Relaxed structures: HgO

The amount of Ir in HgO was varied, by putting it in place of one Hg atom in cells of 24 and 12 atoms. In each cell the atoms and the lattice relaxed.

Ir substituting for Hg in HgO (P3221), 8.33% Ir, spin-polarized, relaxed in r2SCAN+rVV10 (our DFT code):
24
Lattice="3.4777 -6.3194 -0.0797 3.4777 6.3194 0.0797 0 0.1053 8.7099" pbc="T T T"
Hg 3.287 -0.801 0.02
Hg 4.598 2.353 0.112
O 3.382 -3.176 1.425
O 2.072 0.018 1.452
O 5.563 0.018 1.452
O 3.382 3.211 1.478
Hg 4.598 -2.318 2.791
Hg 3.283 -5.592 2.899
Hg 3.287 0.836 2.883
Hg 4.518 4.101 2.979
O 5.803 -1.571 4.248
O 4.557 1.563 4.314
O 1.131 1.387 4.419
O 2.033 -1.464 4.587
Hg 2.297 -3.132 5.837
Ir 1.532 0.07 5.807
Hg 4.523 0.07 5.807
Hg 2.297 3.272 5.776
O 2.033 1.605 7.026
O 1.131 -1.247 7.194
O 4.557 -1.423 7.299
O 5.803 1.712 7.366
Hg 4.518 -3.961 8.635
Hg 3.283 5.732 8.714

Ir substituting for Hg in HgO (P3221), 8.33% Ir, spin-polarized, relaxed in rVV10 (our DFT code):
24
Lattice="3.5591 -6.4484 -0.0424 3.5591 6.4484 0.0424 0 0.0542 8.8443" pbc="T T T"
Hg 4.638 -4.207 0.004
Hg 3.324 -0.867 0.038
Hg 4.72 2.368 0.061
O 3.445 3.244 1.426
O 3.445 -3.226 1.523
O 2.055 0.009 1.474
O 5.624 0.009 1.474
Hg 4.72 -2.35 2.887
Hg 3.324 0.886 2.91
Hg 4.638 4.226 2.944
Hg 3.291 -5.679 2.989
O 6.008 -1.614 4.335
O 4.662 1.568 4.378
O 1.146 1.38 4.514
O 2.104 -1.449 4.68
Hg 2.43 -3.238 5.904
Ir 1.532 0.036 5.896
Hg 4.672 0.036 5.896
Hg 2.43 3.311 5.889
O 2.104 1.521 7.112
O 1.146 -1.308 7.278
O 4.662 -1.496 7.415
O 6.008 1.686 7.457
Hg 3.291 5.752 8.804

Ir substituting for Hg in HgO (P3221), 16.7% Ir, relaxed in r2SCAN+rVV10 (our DFT code) (doubtful):
12
Lattice="1.679 -2.8906 0.306 1.679 2.8906 -0.306 0 -1.8116 18.1147" pbc="T T T"
Hg 2.638 -0.062 0.112
O 1.559 0.724 1.676
Hg 1.386 -0.958 3.258
O 1.367 1.241 5.071
Ir 1.369 -0.604 6.038
O 1.367 -2.449 7.006
Hg 1.386 -0.249 8.818
O 1.559 -1.932 10.401
Hg 2.638 -1.145 11.965
O 2.177 -3.228 13.72
Hg 0.526 -1.51 15.096
O 2.177 0.208 16.471

Ir substituting for Hg in HgO (P3221), 16.7% Ir, relaxed in rVV10 (our DFT code):
12
Lattice="1.7188 -2.9625 0.3142 1.7188 2.9625 -0.3142 0 -1.8723 18.4495" pbc="T T T"
Hg 2.724 -0.094 0.097
O 1.607 0.713 1.684
Hg 1.369 -0.977 3.301
O 1.357 1.269 5.181
Ir 1.359 -0.624 6.15
O 1.357 -2.517 7.119
Hg 1.369 -0.271 8.999
O 1.607 -1.961 10.616
Hg 2.724 -1.154 12.202
O 2.276 -3.304 13.982
Hg 0.601 -1.56 15.375
O 2.276 0.183 16.767

Ir substituting for Hg in HgO (P3221), 16.7% Ir, relaxed in vdW-DF3-opt2 (Quantum ESPRESSO):
12
Lattice="1.6939 -2.9198 0.308 1.6939 2.9198 -0.308 0 -1.8304 18.2283" pbc="T T T"
Hg 2.683 -0.076 0.107
O 1.59 0.717 1.677
Hg 1.358 -0.95 3.278
O 1.348 1.256 5.127
Ir 1.35 -0.61 6.076
O 1.348 -2.477 7.025
Hg 1.358 -0.27 8.875
O 1.59 -1.937 10.475
Hg 2.683 -1.145 12.045
O 2.226 -3.258 13.808
Hg 0.566 -1.525 15.19
O 2.226 0.208 16.572
